Relaxed structures: Ti2Fe

In Ti2Fe, every Ti atom was replaced by V, Cr or Zr. Each began in the structure of Ti2Fe, and the atoms and the lattice relaxed within its symmetry.

Ti2Fe (Cmcm), relaxed in PBEsol:
{"group": "Cmcm", "cell": {"a": 2.968, "b": 12.833, "c": 4.311}, "sites": [["Fe", "4c", 0, 0.4218, 0.75], ["Ti", "4c", 0, 0.0772, 0.75], ["Ti", "4c", 0, 0.2321, 0.25]]}

Ti2Fe (Cmcm), relaxed in r2SCAN:
{"group": "Cmcm", "cell": {"a": 2.991, "b": 13.004, "c": 4.339}, "sites": [["Fe", "4c", 0, 0.4224, 0.75], ["Ti", "4c", 0, 0.0776, 0.75], ["Ti", "4c", 0, 0.2299, 0.25]]}

Ti2Fe (Cmcm), relaxed in HSE06:
{"group": "Cmcm", "cell": {"a": 2.983, "b": 13.056, "c": 4.322}, "sites": [["Fe", "4c", 0, 0.4234, 0.75], ["Ti", "4c", 0, 0.0787, 0.75], ["Ti", "4c", 0, 0.2277, 0.25]]}

Ti2Fe (Cmcm), relaxed in HSE12s:
{"group": "Cmcm", "cell": {"a": 2.993, "b": 13.1, "c": 4.322}, "sites": [["Fe", "4c", 0, 0.4233, 0.75], ["Ti", "4c", 0, 0.0791, 0.75], ["Ti", "4c", 0, 0.2279, 0.25]]}

V2Fe (Cmcm), relaxed in r2SCAN:
{"group": "Cmcm", "cell": {"a": 2.867, "b": 12.273, "c": 4.085}, "sites": [["Fe", "4c", 0, 0.4199, 0.75], ["V", "4c", 0, 0.0817, 0.75], ["V", "4c", 0, 0.2489, 0.25]]}

V2Fe (Cmcm), relaxed in HSE12s:
{"group": "Cmcm", "cell": {"a": 2.868, "b": 12.247, "c": 4.055}, "sites": [["Fe", "4c", 0, 0.4202, 0.75], ["V", "4c", 0, 0.083, 0.75], ["V", "4c", 0, 0.2478, 0.25]]}

Cr2Fe (Cmcm), spin-polarized, relaxed in PBEsol:
{"group": "Cmcm", "cell": {"a": 2.829, "b": 11.671, "c": 3.986}, "sites": [["Cr", "4c", 0, 0.087, 0.75], ["Cr", "4c", 0, 0.2552, 0.25], ["Fe", "4c", 0, 0.4187, 0.75]]}

Cr2Fe (Cmcm), spin-polarized, relaxed in r2SCAN (doubtful):
{"group": "Cmcm", "cell": {"a": 2.878, "b": 11.884, "c": 4.074}, "sites": [["Cr", "4c", 0, 0.0884, 0.75], ["Cr", "4c", 0, 0.2558, 0.25], ["Fe", "4c", 0, 0.4184, 0.75]]}

Zr2Fe (Cmcm), spin-polarized, relaxed in PBEsol:
{"group": "Cmcm", "cell": {"a": 3.222, "b": 13.763, "c": 4.748}, "sites": [["Fe", "4c", 0, 0.4237, 0.75], ["Zr", "4c", 0, 0.0737, 0.75], ["Zr", "4c", 0, 0.226, 0.25]]}

Zr2Fe (Cmcm), spin-polarized, relaxed in r2SCAN (doubtful):
{"group": "Cmcm", "cell": {"a": 3.277, "b": 14.319, "c": 4.847}, "sites": [["Fe", "4c", 0, 0.4253, 0.75], ["Zr", "4c", 0, 0.0736, 0.75], ["Zr", "4c", 0, 0.2216, 0.25]]}

Zr2Fe (Cmcm), spin-polarized, relaxed in HSE12s (doubtful):
{"group": "Cmcm", "cell": {"a": 3.233, "b": 15.373, "c": 5.002}, "sites": [["Fe", "4c", 0, 0.4428, 0.75], ["Zr", "4c", 0, 0.0929, 0.75], ["Zr", "4c", 0, 0.2201, 0.25]]}

V2Fe (Cmcm), held on the lattice of Ti2Fe, spin-polarized, relaxed in PBEsol:
{"group": "Cmcm", "cell": {"a": 2.968, "b": 12.833, "c": 4.311}, "sites": [["Fe", "4c", 0, 0.4172, 0.75], ["V", "4c", 0, 0.0802, 0.75], ["V", "4c", 0, 0.2471, 0.25]]}

V2Fe (Cmcm), held on the lattice of Ti2Fe, spin-polarized, relaxed in r2SCAN (doubtful):
{"group": "Cmcm", "cell": {"a": 2.991, "b": 13.004, "c": 4.339}, "sites": [["Fe", "4c", 0, 0.4166, 0.75], ["V", "4c", 0, 0.0831, 0.75], ["V", "4c", 0, 0.2471, 0.25]]}
